Relaxed structures from a DFT study of Cu on Al's site in MgAl2O4 (Fd-3m)

They can include metastable forms and reference structures, such as a clean host or a free molecule. Learned potentials proposed many of the starting structures, and made any amorphous part.

A periodic cell (Al23CuMg12O48, charge -2), relaxed in r2SCAN:
84
Lattice="-8.0847 -4.0424 4.0424 -4.0424 4.0424 8.0847 -4.0424 8.0847 -4.0424" pbc="T T T"
Al -4.011 6.085 -2.008
Al -6.071 8.087 -2.01
O -5.954 6.188 -1.917
O -9.934 3.975 -0.146
O -4.183 6.217 -0.067
O -5.997 7.98 -0.099
Al -2.025 2.027 -0.008
Al -8.052 4.048 -0.04
Al -6.069 6.068 -0.004
O -3.943 1.909 0.105
O -6.139 4.157 0.09
O -7.952 5.919 0.058
Mg -7.117 1.015 1.003
Mg -11.158 4.957 0.97
Mg -7.098 9.096 1.042
O -7.948 4.121 1.843
O -3.948 0.112 1.912
O -2.142 1.918 1.912
O -6.183 5.949 1.909
O -8.288 7.885 1.883
Al -10.11 0.048 2.017
O -10.156 1.985 1.972
Al -4.048 2.024 2.015
Al -6.068 4.048 2
Al -8.124 6.053 2.01
Al -10.118 8.041 2.009
O -5.954 2.13 2.119
O -4.15 3.936 2.12
O -10.066 6.106 2.062
O -8.171 -0.12 2.162
O -12.274 3.974 2.193
Mg -5.096 7.085 3.047
Mg -5.055 -1.01 3.066
Mg -9.064 3.136 3.063
O -8.29 5.897 3.838
O -10.244 7.886 3.839
O -8.204 -1.941 3.924
O -4.155 2.139 3.925
O -5.949 3.933 3.925
O -9.965 -0.121 3.958
Al -8.093 0.003 4.035
Al -6.072 2.021 4.038
Al -4.043 4.046 4.032
Al -10.117 6.052 4.003
Cu -8.123 8.161 4.008
O -6.218 0.125 4.115
Al -12.168 4.048 4.075
O -7.977 1.948 4.15
O -10.285 4.12 4.18
O -12.069 5.919 4.175
O -5.946 8.293 4.232
O -7.882 10.305 4.246
Mg -11.125 1.015 5.01
Mg -7.089 5.069 5.039
Mg -11.086 9.096 5.03
O -8.012 0.125 5.91
O -6.179 1.91 5.949
O -3.935 4.156 5.937
O -10.219 5.949 5.944
O -12.038 4.157 5.989
Al -8.089 2.02 6.056
Al -10.128 4.048 6.059
Al -12.131 6.068 6.059
O -12.227 7.98 6.131
Al -14.137 8.087 6.057
O -10.009 2.13 6.174
O -8.203 3.933 6.179
O -14.044 6.188 6.173
O -5.96 6.177 6.168
O -7.895 8.294 6.184
Mg -9.081 7.085 7.031
Mg -9.062 -1.01 7.072
Mg -5.051 3.023 7.076
O -12.195 6.217 7.945
O -8.203 2.139 7.972
O -10.008 3.936 7.978
Al -10.113 2.024 8.079
Al -8.095 4.046 8.085
Al -14.136 6.085 8.117
O -10.215 0.112 8.18
O -12.023 1.909 8.185
O -6.19 4.156 8.192
O -10.216 1.918 9.986
Al -12.136 2.027 10.102

A periodic cell (Al23CuMg12O48, atomic moments summing to 1.9 μB), relaxed in r2SCAN:
84
Lattice="-8.0847 -4.0424 4.0424 -4.0424 4.0424 8.0847 -4.0424 8.0847 -4.0424" pbc="T T T"
Al -4.028 6.076 -2.007
Al -6.062 8.085 -2.019
O -5.945 6.174 -1.911
O -9.985 3.939 -0.114
O -4.152 6.18 -0.097
O -5.957 7.975 -0.108
Al -2.02 2.022 0
Al -8.075 4.042 -0.008
Al -6.061 6.064 -0.001
O -3.931 1.91 0.11
O -6.166 4.153 0.108
O -7.97 5.947 0.097
Mg -7.072 1.01 1.012
Mg -11.124 5.041 1
Mg -7.065 9.105 1.01
O -3.931 0.109 1.911
O -10.199 1.927 1.925
O -2.131 1.911 1.912
O -7.969 4.147 1.901
O -6.178 5.952 1.91
Al -10.092 0.012 2.033
Al -4.04 2.021 2.021
Al -6.06 4.041 2.019
Al -8.095 6.052 2.007
O -8.186 -0.11 2.137
O -5.95 2.131 2.131
O -12.238 3.939 2.14
O -4.15 3.934 2.131
O -10.009 6.158 2.116
O -8.219 7.949 2.061
Mg -5.052 -1.01 3.032
Mg -9.083 3.044 3.041
Mg -5.051 7.065 3.024
O -8.195 -1.914 3.93
O -9.988 -0.11 3.939
O -4.15 2.132 3.933
O -5.951 3.933 3.933
O -8.219 6.102 3.905
O -10.064 7.949 3.906
Al -8.083 0.001 4.043
Al -6.062 2.02 4.042
Al -12.132 4.042 4.049
Al -4.04 4.042 4.042
Al -10.118 6.052 4.03
Cu -8.082 8.085 4.042
O -6.177 0.109 4.144
O -7.971 1.915 4.154
O -10.223 4.146 4.156
O -12.027 5.947 4.154
O -6.101 8.221 4.178
O -7.946 10.068 4.179
Mg -11.113 1.01 5.053
Mg -7.064 5.053 5.061
Mg -11.114 9.105 5.06
O -7.98 0.11 5.948
O -10.214 5.953 5.947
O -6.172 1.905 5.954
O -12.017 4.153 5.959
O -3.932 4.152 5.953
O -7.947 8.221 6.023
Al -6.073 -0.011 6.051
Al -8.083 2.02 6.063
Al -10.105 4.042 6.064
Al -12.125 6.064 6.063
O -9.995 2.131 6.175
O -8.191 3.932 6.174
O -14.036 6.174 6.18
O -5.951 6.18 6.173
O -12.233 7.975 6.168
Mg -9.093 -1.011 7.073
Mg -5.059 3.032 7.067
Mg -9.1 7.064 7.074
O -8.192 2.132 7.975
O -9.994 3.934 7.975
O -12.222 6.179 7.973
Al -10.104 2.021 8.085
Al -8.084 4.042 8.086
Al -14.132 6.076 8.096
O -10.214 0.109 8.194
O -12.016 1.911 8.194
O -6.172 4.152 8.194
O -10.213 1.911 9.994
Al -10.103 0.001 10.105
Al -12.124 2.022 10.106

A periodic cell (Al23CuMg12O48, charge -4), relaxed in r2SCAN:
84
Lattice="-8.0847 -4.0424 4.0424 -4.0424 4.0424 8.0847 -4.0424 8.0847 -4.0424" pbc="T T T"
Al -4.023 6.143 -2.017
O -5.951 6.234 -1.852
Al -6.075 8.115 -1.929
O -9.769 4.07 -0.209
Al -7.963 4.036 -0.085
Al -2.018 2.001 -0.006
O -7.877 5.851 0.021
Al -6.057 6.076 0.033
O -4.179 6.206 -0.023
O -6.043 7.977 0.023
O -3.934 1.901 0.119
O -6.069 4.132 0.109
Mg -11.225 4.771 0.899
Mg -7.097 1.002 1.022
Mg -7.189 9.104 1.216
O -8.406 7.71 1.614
O -7.909 4.082 1.835
O -3.943 0.116 1.947
O -2.133 1.943 1.94
O -6.177 5.928 1.938
O -10.129 1.95 1.997
Al -4.026 2.022 2.042
Al -6.041 4.047 2.004
O -10.105 5.931 2.015
Al -8.179 5.976 1.972
O -8.2 -0.144 2.122
O -5.934 2.133 2.116
O -4.126 3.931 2.141
O -12.335 4.061 2.353
Mg -9.094 3.161 3.032
Mg -5.117 7.078 3.086
Mg -5.015 -1.02 3.167
O -10.581 7.685 3.704
O -8.327 5.898 3.809
O -8.217 -1.959 3.906
O -9.997 -0.144 3.923
O -4.159 2.133 3.942
O -5.945 3.942 3.911
Al -10.165 5.968 3.947
Cu -8.342 8.618 3.863
Al -8.131 0.004 3.99
O -6.29 0.139 4.047
Al -6.103 2.025 4.015
O -8.03 1.965 4.088
Al -4.022 4.025 4.061
Al -12.213 4.026 4.164
O -10.295 4.078 4.217
O -5.995 8.327 4.204
O -12.122 5.834 4.259
O -7.665 10.946 4.448
Mg -10.892 9.103 4.926
Mg -11.103 0.999 5.023
Mg -7.116 5.058 5.01
O -8.084 0.146 5.822
O -6.269 1.958 5.851
O -3.916 4.146 5.941
O -10.194 5.926 5.95
Al -6.107 -0.048 6.024
Al -8.109 2.026 6.019
Al -6.103 8.13 6.022
Al -10.123 4.044 6.085
O -12.018 4.127 6.064
Al -12.099 6.072 6.073
O -5.981 6.164 6.141
O -12.105 7.976 6.084
Al -14.057 8.113 6.052
O -7.916 8.319 6.149
O -10.01 2.132 6.188
O -8.215 3.941 6.18
O -13.992 6.228 6.19
Mg -9.047 7.076 7.013
Mg -8.937 -1.013 7.116
Mg -4.998 2.833 7.144
O -8.184 2.133 7.965
O -9.983 3.931 8
O -12.149 6.209 7.951
Al -10.082 2.019 8.096
Al -8.064 4.025 8.103
Al -14.129 6.15 8.117
O -10.179 0.112 8.184
O -12.006 1.899 8.191
O -6.185 4.152 8.212
O -10.189 1.94 9.987
Al -12.132 1.997 10.106

A periodic cell (Al23CuMg12O48, charge -1, atomic moments summing to 1 μB), relaxed in r2SCAN:
84
Lattice="-8.0847 -4.0424 4.0424 -4.0424 4.0424 8.0847 -4.0424 8.0847 -4.0424" pbc="T T T"
Al -4.027 6.11 -2.032
O -5.959 6.195 -1.919
O -9.949 3.983 -0.14
O -4.176 6.194 -0.098
O -5.986 7.982 -0.098
Al -2.034 2.034 -0.011
Al -8.064 4.047 -0.031
Al -6.069 6.068 -0.005
O -3.946 1.92 0.102
O -6.153 4.155 0.088
O -7.963 5.943 0.088
Mg -7.094 1.024 1.001
Mg -11.151 5.004 0.977
Mg -7.091 9.097 1.037
O -3.945 0.116 1.91
O -2.144 1.925 1.906
O -10.179 1.957 1.949
O -7.957 4.112 1.852
O -6.18 5.942 1.909
Al -10.113 0.044 2.016
Al -2.03 0.011 2.027
Al -4.048 2.026 2.016
Al -6.067 4.041 2.005
Al -8.112 6.027 2.021
O -8.234 7.915 2.041
Al -10.11 8.051 2.016
O -8.191 -0.104 2.135
O -5.952 2.128 2.125
O -4.152 3.936 2.122
O -10.045 6.138 2.083
O -12.267 3.983 2.18
Mg -5.055 -1.015 3.041
Mg -5.092 7.082 3.038
Mg -9.073 3.091 3.055
O -8.209 -1.916 3.918
O -9.991 -0.104 3.937
O -4.15 2.132 3.93
O -5.946 3.925 3.928
O -8.271 5.896 3.856
O -10.081 7.916 3.895
Al -8.091 0.005 4.037
Al -6.063 2.018 4.042
Al -4.044 4.047 4.032
Al -10.106 6.027 4.016
Cu -8.09 8.09 4.037
O -6.19 0.114 4.137
Al -12.159 4.047 4.064
O -7.972 1.925 4.156
O -10.275 4.112 4.171
O -12.039 5.944 4.165
O -6.1 8.263 4.179
O -7.91 10.284 4.218
Mg -11.127 1.024 5.033
Mg -11.09 9.097 5.037
Mg -7.077 5.041 5.05
O -7.99 0.114 5.939
O -3.939 4.169 5.935
O -10.218 5.942 5.948
O -6.171 1.903 5.956
O -12.04 4.155 5.975
O -7.947 8.264 6.034
Al -8.085 2.018 6.065
Al -10.122 4.041 6.062
Al -12.133 6.068 6.059
O -12.226 7.982 6.142
O -10.002 2.128 6.176
O -8.199 3.925 6.181
O -14.048 6.194 6.169
O -5.968 6.191 6.16
Mg -9.09 7.082 7.037
Mg -9.087 -1.015 7.073
Mg -5.061 3.053 7.066
O -8.197 2.132 7.978
O -10.005 3.936 7.976
O -12.227 6.193 7.951
Al -10.112 2.026 8.08
Al -8.095 4.047 8.084
Al -14.161 6.11 8.101
O -10.218 0.116 8.183
O -12.026 1.92 8.181
O -6.193 4.169 8.189
O -10.222 1.924 9.983
Al -10.101 0.011 10.097
Al -12.139 2.034 10.093

A periodic cell (Al23CuMg12O48, charge +1, atomic moments summing to 0.9 μB), relaxed in r2SCAN:
84
Lattice="-8.0847 -4.0424 4.0424 -4.0424 4.0424 8.0847 -4.0424 8.0847 -4.0424" pbc="T T T"
Al -4.023 6.071 -1.989
O -5.929 6.163 -1.914
O -9.997 3.917 -0.102
O -4.138 6.167 -0.102
O -5.943 7.968 -0.115
Al -2.011 2.019 0.001
Al -8.072 4.042 -0.003
Al -6.055 6.062 -0.002
O -3.921 1.91 0.104
O -6.167 4.156 0.113
O -7.972 5.958 0.099
Mg -7.05 1.005 1.014
Mg -11.111 5.058 1.006
Mg -7.042 9.114 0.997
O -3.922 0.106 1.905
O -10.21 1.912 1.913
O -2.124 1.906 1.908
O -7.97 4.162 1.922
O -6.18 5.962 1.911
Al -10.061 0 2.034
Al -2.016 -0.002 2.013
Al -4.034 2.02 2.02
Al -6.051 4.042 2.026
Al -8.085 6.053 1.987
O -8.171 -0.11 2.135
O -5.944 2.134 2.132
O -12.225 3.919 2.118
O -4.146 3.933 2.135
O -9.984 6.171 2.128
O -8.203 7.971 2.11
Mg -5.051 -1.006 3.017
Mg -9.083 3.024 3.036
Mg -5.019 7.05 3.01
O -8.187 -1.907 3.934
O -9.995 -0.108 3.927
O -4.146 2.129 3.935
O -5.95 3.937 3.936
O -8.194 6.206 3.927
O -10.074 7.958 3.909
Al -8.076 -0.001 4.042
Al -6.056 2.022 4.04
Al -12.122 4.04 4.043
Al -4.033 4.039 4.045
Al -10.144 6.062 4.032
Cu -8.077 8.083 4.042
O -10.197 4.166 4.142
O -12.03 5.948 4.144
O -6.158 0.106 4.156
O -7.965 1.905 4.151
O -6.078 8.209 4.175
O -7.957 9.961 4.155
Mg -11.102 1.003 5.065
Mg -7.044 5.057 5.071
Mg -11.133 9.116 5.071
O -7.982 0.107 5.948
O -12.003 4.153 5.945
O -10.211 5.961 5.935
Al -6.092 -0.002 6.05
O -6.172 1.9 5.952
O -3.925 4.143 5.962
O -7.95 8.195 5.973
Al -8.084 2.024 6.059
Al -10.094 4.043 6.062
Al -12.118 6.063 6.062
Al -14.143 8.081 6.063
O -9.989 2.136 6.17
O -8.185 3.94 6.162
O -14.026 6.164 6.19
O -5.937 6.183 6.173
O -12.234 7.972 6.18
Mg -9.103 -1.007 7.068
Mg -5.066 3.026 7.054
Mg -9.11 7.053 7.086
O -8.188 2.134 7.968
O -9.986 3.935 7.968
O -12.208 6.177 7.98
Al -10.097 2.02 8.084
Al -8.077 4.042 8.08
Al -14.094 6.063 8.094
O -10.21 0.105 8.199
O -12.007 1.905 8.2
O -6.16 4.146 8.189
O -10.206 1.904 9.997
Al -12.111 2.015 10.109

A periodic cell (Al23CuMg12O48, charge -2), relaxed in r2SCAN:
84
Lattice="-8.0847 -4.0424 4.0424 -4.0424 4.0424 8.0847 -4.0424 8.0847 -4.0424" pbc="T T T"
Al -4.011 6.104 -1.992
O -5.962 6.192 -1.905
O -9.95 3.978 -0.138
O -4.194 6.23 -0.052
O -6.008 7.986 -0.089
Al -2.03 2.036 0
Al -8.07 4.054 -0.021
Al -6.081 6.075 0.007
O -3.948 1.914 0.116
O -6.153 4.163 0.099
O -7.965 5.929 0.069
Mg -7.12 1.026 1.011
Mg -11.162 4.969 0.979
Mg -7.114 9.095 1.055
O -3.955 0.119 1.919
O -2.15 1.923 1.919
O -7.957 4.127 1.86
O -6.19 5.96 1.92
O -8.298 7.898 1.913
Al -2.037 0.008 2.044
Al -10.106 0.056 2.025
O -10.163 1.995 1.977
Al -4.055 2.032 2.025
Al -6.079 4.06 2.008
Al -8.13 6.07 2.022
Al -10.123 8.045 2.008
O -5.96 2.141 2.128
O -4.158 3.945 2.127
O -10.07 6.109 2.068
O -8.172 -0.112 2.168
O -12.282 3.983 2.199
Mg -5.063 -1.004 3.067
Mg -9.074 3.133 3.068
Mg -5.106 7.096 3.064
O -8.304 5.905 3.847
O -10.299 7.878 3.831
O -8.209 -1.937 3.931
O -4.162 2.146 3.934
O -5.956 3.942 3.931
O -9.965 -0.113 3.969
Al -8.098 0.01 4.043
Al -6.079 2.03 4.047
Al -4.051 4.053 4.039
Al -10.139 6.042 4.005
O -6.223 0.132 4.121
Al -12.18 4.054 4.086
O -7.982 1.955 4.156
O -10.292 4.122 4.187
O -12.085 5.92 4.182
Cu -8.297 8.126 4.211
O -5.97 8.294 4.244
O -7.894 10.292 4.255
Mg -11.133 1.022 5.016
Mg -7.098 5.075 5.044
Mg -11.102 9.1 5.042
O -8.024 0.132 5.911
O -3.944 4.163 5.945
O -6.187 1.92 5.956
O -12.045 4.161 5.999
O -10.229 5.956 5.953
Al -8.095 2.026 6.062
Al -10.137 4.054 6.068
Al -12.142 6.072 6.068
O -12.238 7.984 6.145
O -10.015 2.138 6.181
O -8.211 3.941 6.186
O -14.055 6.191 6.181
O -5.968 6.184 6.176
O -7.884 8.309 6.24
Mg -9.072 -1.002 7.078
Mg -5.055 3.03 7.088
Mg -9.09 7.089 7.05
O -8.209 2.145 7.981
O -10.015 3.944 7.986
O -12.204 6.221 7.952
Al -10.119 2.03 8.087
Al -8.101 4.051 8.091
Al -14.155 6.079 8.121
O -10.223 0.118 8.189
O -12.027 1.916 8.196
O -6.195 4.164 8.203
O -10.223 1.924 9.993
Al -10.104 0.006 10.11
Al -12.143 2.033 10.112

A periodic cell (Al51CuMg26O104, charge -2), relaxed in r2SCAN:
182
Lattice="12.1271 4.0424 0 4.0424 0 12.1271 0 -12.1271 4.0424" pbc="T T T"
Al 6.056 2.015 0.001
Mg 9.072 1.02 1.022
O 4.169 0.053 1.845
O 1.918 -2.11 1.928
O 9.985 -2.132 1.915
O 12.236 0.138 1.93
Al 2.025 -4.026 2.031
Al 8.083 -2.022 2.023
Al 6.056 0 2.015
Al 12.126 2.034 2.038
O 3.939 -4.143 2.137
O 6.181 -1.916 2.135
O 7.972 -0.114 2.137
O 10.202 2.128 2.135
Mg 7.079 -5.047 3.045
Mg 3.041 -0.955 3.046
Mg 11.106 -0.997 3.016
O 6.182 -8.192 3.94
O 11.999 -5.961 3.903
O 3.935 -5.943 3.935
O 10.201 -4.154 3.901
O 2.132 -4.146 3.932
O 7.976 -1.912 3.934
O 6.173 -0.112 3.936
O 11.987 2.119 3.945
Al 8.084 -8.085 4.048
Al 2.014 -6.07 4.035
Al 10.104 -6.066 4.034
Al 12.109 -4.031 4.01
Al 6.06 -2.014 4.045
Al 8.072 0 4.049
Al 10.082 2.016 4.044
O 4.167 -10.279 4.095
O 1.852 -7.963 4.094
O 9.997 -7.981 4.149
Al 4.043 -4.037 4.05
O 12.222 -2.104 4.132
O 8.201 -6.176 4.15
O 5.955 -3.922 4.151
O 4.149 -2.121 4.15
O 1.841 0.054 4.173
O 9.984 0.105 4.151
O 8.182 1.902 4.155
Mg 0.965 -11.161 5.009
Mg 9.119 -3.021 5.039
Mg 5.04 1.038 5.046
Mg 13.139 1.016 5.05
Mg 5.04 -7.084 5.081
O 5.952 -10.228 5.944
O 3.837 -8.294 5.907
O 8.194 -7.977 5.95
O 1.903 -6.177 5.937
O 10.009 -6.172 5.945
O 12.183 -3.92 5.885
O 5.956 -2.124 5.949
Al 2.004 -8.133 6.042
O 4.153 -3.926 5.95
O 8.195 0.105 5.959
O 9.991 1.9 5.957
O 2.063 -10.066 6.105
Al 3.999 -10.122 6.052
Al 10.093 -8.085 6.07
Al 8.093 -6.055 6.07
O 7.997 -4.138 6.138
Al 6.076 -4.039 6.07
Al 4.044 -2.021 6.064
Al 12.134 -2.026 6.051
Al 10.107 0.001 6.064
Al 14.138 4.04 6.059
O 11.991 -8.205 6.181
O 6.188 -5.939 6.173
O 2.131 -1.918 6.179
O 10.222 -1.899 6.171
O 3.934 -0.116 6.178
O 12.019 -0.103 6.169
Mg 7.042 -9.079 7.09
Mg 3.043 -5.077 7.08
Mg 11.157 -5.052 7.074
Mg 7.075 -1.015 7.078
O 3.833 -10.277 7.877
O 1.865 -8.295 7.876
Al 2.008 -10.124 8.044
O 10.186 -8.21 7.985
O 8.034 -5.895 7.958
O 6.248 -4.095 7.956
O 3.938 -1.921 7.978
O 12.031 -1.901 7.973
O 10.229 -0.103 7.977
Al 12.095 -8.1 8.108
Cu 4.014 -8.028 8.057
Al 6.084 -6.045 8.128
Al 8.119 -4.025 8.062
Al 10.131 -2.014 8.084
Al 4.044 -0.005 8.078
Al 12.141 0.001 8.08
Al 14.153 2.015 8.083
O 12.179 -6.232 8.213
O 10.027 -3.917 8.186
O 8.227 -2.117 8.183
O 5.954 0.104 8.196
O 14.041 0.114 8.193
O 12.238 1.913 8.194
O 6.21 -7.876 8.291
O 4.257 -5.875 8.298
Mg 9.057 -7.075 9.097
Mg 5.046 -3.088 9.082
Mg 13.17 -3.045 9.082
Mg 9.106 0.998 9.111
O 12.217 -7.988 10.032
O 14.025 -6.186 9.998
O 8.222 -3.921 9.99
O 10.012 -2.127 9.993
O 4.147 0.101 9.991
O 12.242 0.115 9.992
O 14.032 1.917 9.994
Al 8.078 -10.1 10.119
Al 6.074 -8.039 10.121
O 6.023 -6.104 10.066
Al 12.121 -6.072 10.1
Al 4.089 -6.045 10.125
Al 10.12 -4.042 10.1
Al 8.088 -2.032 10.091
Al 6.062 -0.015 10.097
Al 14.158 0.002 10.114
Al 12.129 2.023 10.105
O 6.181 -9.993 10.232
O 10.204 -5.954 10.225
O 12.019 -4.149 10.221
O 6.169 -1.932 10.201
O 14.262 -1.896 10.227
O 7.977 -0.137 10.199
O 10.227 2.132 10.213
O 8.026 -8.206 10.282
O 4.245 -7.876 10.253
O 3.918 -4.092 10.286
Mg 3.047 -9.084 11.087
Mg 11.094 -9.105 11.131
Mg 11.141 -1.018 11.107
Mg 15.158 3.022 11.113
Mg 7.121 -5.007 11.161
O 7.99 -10.022 12.037
O 14.259 -8.204 12.019
O 12.012 -5.951 12.02
O 10.216 -4.145 12.021
O 7.98 -1.931 11.996
O 6.17 -0.133 11.995
O 14.228 -0.094 12.036
O 12.017 2.133 12.013
Al 6.071 -10.099 12.134
O 6.23 -8.207 12.074
Al 10.109 -6.061 12.136
O 3.92 -5.89 12.076
Al 12.129 -4.041 12.122
Al 6.065 -2.021 12.128
Al 14.156 -2.014 12.128
Al 8.1 -0.022 12.104
O 4.15 -10.226 12.235
Al 8.101 -8.095 12.157
Al 4.029 -4.018 12.153
O 14.031 -3.934 12.23
O 12.238 -2.133 12.242
O 10.028 0.095 12.221
O 10.01 -7.973 12.268
O 8.214 -6.165 12.267
O 5.959 -3.909 12.261
O 4.15 -2.109 12.261
Mg 5.053 -7.073 13.106
Mg 13.134 -7.079 13.125
Mg 9.098 -3.022 13.144
O 5.954 -10.228 14.048
O 12.231 -3.935 14.035
Al 4.04 -10.107 14.133
O 8.209 -7.975 14.068
O 10.007 -6.166 14.054
Al 14.142 -4.048 14.127
O 3.917 -8.194 14.229
Al 10.112 -8.079 14.169
Al 8.088 -6.062 14.164
O 14.249 -5.961 14.244
O 12.024 -8.191 14.262
O 6.173 -5.94 14.25
Mg 7.075 -9.096 15.192

A periodic cell (Al51CuMg26O104, atomic moments summing to 1.9 μB), relaxed in r2SCAN:
182
Lattice="12.1271 4.0424 0 4.0424 0 12.1271 0 -12.1271 4.0424" pbc="T T T"
Mg 9.094 1.01 1.01
O 1.911 -2.129 1.913
O 9.995 -2.131 1.912
O 4.151 0.098 1.9
O 12.236 0.114 1.915
Al 2.021 -4.04 2.023
Al 8.084 -2.02 2.021
Al 6.061 -0.002 2.02
Al 12.125 2.022 2.024
O 3.934 -4.15 2.133
O 6.174 -1.912 2.131
O 7.973 -0.109 2.132
O 10.212 2.129 2.131
Mg 7.077 -5.05 3.032
Mg 3.032 -1.009 3.033
Mg 11.115 -1.009 3.031
O 6.175 -8.196 3.935
O 3.934 -5.952 3.935
O 12.012 -5.954 3.926
O 2.131 -4.152 3.934
O 10.211 -4.153 3.926
O 7.975 -1.912 3.932
O 6.174 -0.109 3.933
O 12.011 2.127 3.934
Al 8.085 -8.086 4.043
Al 2.021 -6.065 4.038
Al 10.103 -6.064 4.039
Al 4.043 -4.041 4.044
Al 12.12 -4.041 4.033
Al 6.064 -2.021 4.042
Al 8.084 -0.001 4.043
Al 10.101 2.019 4.043
O 4.152 -10.226 4.143
O 1.901 -7.974 4.14
O 12.236 -2.128 4.149
O 9.995 -7.976 4.152
O 8.192 -6.174 4.153
O 5.955 -3.933 4.155
O 4.152 -2.131 4.153
O 1.899 0.098 4.152
O 9.994 0.109 4.153
O 8.191 1.909 4.154
Mg 0.998 -11.127 5.041
Mg 5.062 -7.067 5.053
Mg 9.098 -3.03 5.05
Mg 5.06 1.009 5.061
Mg 13.137 1.012 5.051
O 12.225 -3.933 5.941
O 5.946 -10.218 5.952
Al 4.027 -10.122 6.05
Al 2.006 -8.099 6.047
O 8.192 -7.976 5.953
O 1.91 -6.181 5.95
O 9.997 -6.175 5.95
O 4.154 -3.932 5.954
O 5.954 -2.129 5.953
O 8.193 0.111 5.955
O 9.997 1.91 5.954
O 3.906 -8.222 6.102
Al 10.103 -8.086 6.064
Al 8.087 -6.063 6.065
Al 6.067 -4.039 6.067
Al 4.043 -2.021 6.064
Al 12.125 -2.023 6.061
Al 10.106 0 6.064
Al 14.146 4.039 6.061
O 2.114 -10.012 6.156
O 12.012 -8.197 6.174
O 6.176 -5.951 6.182
O 7.979 -4.15 6.171
O 2.131 -1.914 6.173
O 10.216 -1.91 6.172
O 3.931 -0.11 6.173
O 12.019 -0.111 6.172
Mg 7.075 -9.104 7.067
Mg 3.025 -5.051 7.066
Mg 11.117 -5.054 7.072
Mg 7.076 -1.011 7.075
O 3.906 -10.068 7.949
O 2.059 -8.222 7.947
O 10.209 -8.199 7.976
O 7.987 -5.943 7.975
O 6.187 -4.141 7.975
O 3.933 -1.912 7.975
O 12.021 -1.909 7.973
O 10.217 -0.108 7.974
Al 2.006 -10.122 8.069
Cu 4.043 -8.084 8.084
Al 12.118 -8.092 8.087
Al 6.079 -6.048 8.101
Al 8.094 -4.035 8.083
Al 10.11 -2.019 8.084
Al 4.041 -0.001 8.084
Al 12.128 0.002 8.083
Al 14.149 2.021 8.084
O 6.026 -7.948 8.222
O 12.225 -6.184 8.194
O 4.179 -6.102 8.22
O 10.003 -3.929 8.193
O 8.201 -2.127 8.193
O 5.954 0.11 8.192
O 14.039 0.11 8.194
O 12.238 1.912 8.195
Mg 9.095 -7.073 9.097
Mg 5.054 -3.033 9.095
Mg 13.138 -3.023 9.102
Mg 9.097 1.01 9.096
O 12.234 -7.976 9.999
O 5.971 -6.157 10.014
O 14.036 -6.176 9.988
O 8.2 -3.929 9.995
O 10 -2.129 9.995
O 4.151 0.108 9.994
O 12.24 0.109 9.995
O 14.038 1.914 9.995
Al 8.087 -10.104 10.109
Al 6.079 -8.07 10.122
O 4.179 -7.948 10.067
Al 12.124 -6.064 10.104
Al 4.058 -6.047 10.119
Al 10.109 -4.041 10.105
Al 8.087 -2.022 10.103
Al 6.064 -0.002 10.104
Al 14.152 0.004 10.106
Al 12.128 2.021 10.106
O 6.174 -9.988 10.219
O 7.987 -8.194 10.229
O 10.215 -5.952 10.218
O 12.02 -4.151 10.216
O 3.934 -4.14 10.227
O 6.174 -1.913 10.214
O 14.267 -1.908 10.217
O 7.976 -0.113 10.212
O 10.218 2.131 10.215
Mg 3.023 -9.102 11.117
Mg 11.115 -9.097 11.118
Mg 7.087 -5.042 11.128
Mg 11.119 -1.009 11.116
Mg 15.159 3.031 11.116
O 7.976 -9.998 12.021
O 6.184 -8.195 12.03
O 14.256 -8.194 12.015
O 12.019 -5.953 12.016
O 3.933 -5.942 12.026
O 10.217 -4.151 12.017
O 7.976 -1.915 12.013
O 6.173 -0.113 12.013
O 14.256 -0.108 12.018
O 12.016 2.13 12.018
Al 6.064 -10.105 12.131
Al 8.092 -8.085 12.136
Al 10.108 -6.063 12.13
Al 4.042 -4.035 12.134
Al 12.127 -4.041 12.126
Al 6.064 -2.021 12.128
Al 14.151 -2.019 12.129
Al 8.086 -0.007 12.12
Al 10.104 2.019 12.125
O 4.15 -10.217 12.234
O 10.001 -7.974 12.242
O 8.199 -6.172 12.243
O 5.954 -3.929 12.241
O 14.037 -3.931 12.234
O 4.152 -2.127 12.241
O 12.239 -2.129 12.236
O 9.998 0.108 12.236
Mg 5.054 -7.072 13.137
Mg 13.135 -7.076 13.136
Mg 9.096 -3.031 13.138
O 5.952 -10.218 14.04
O 8.198 -7.974 14.045
O 10 -6.173 14.042
O 12.236 -3.931 14.036
Al 4.04 -10.106 14.145
Al 14.146 -4.042 14.144
Al 10.108 -8.085 14.152
Al 8.087 -6.063 14.152
O 3.929 -8.194 14.252
O 12.019 -8.195 14.26
O 6.175 -5.95 14.256
O 14.255 -5.954 14.254
Mg 7.073 -9.097 15.159
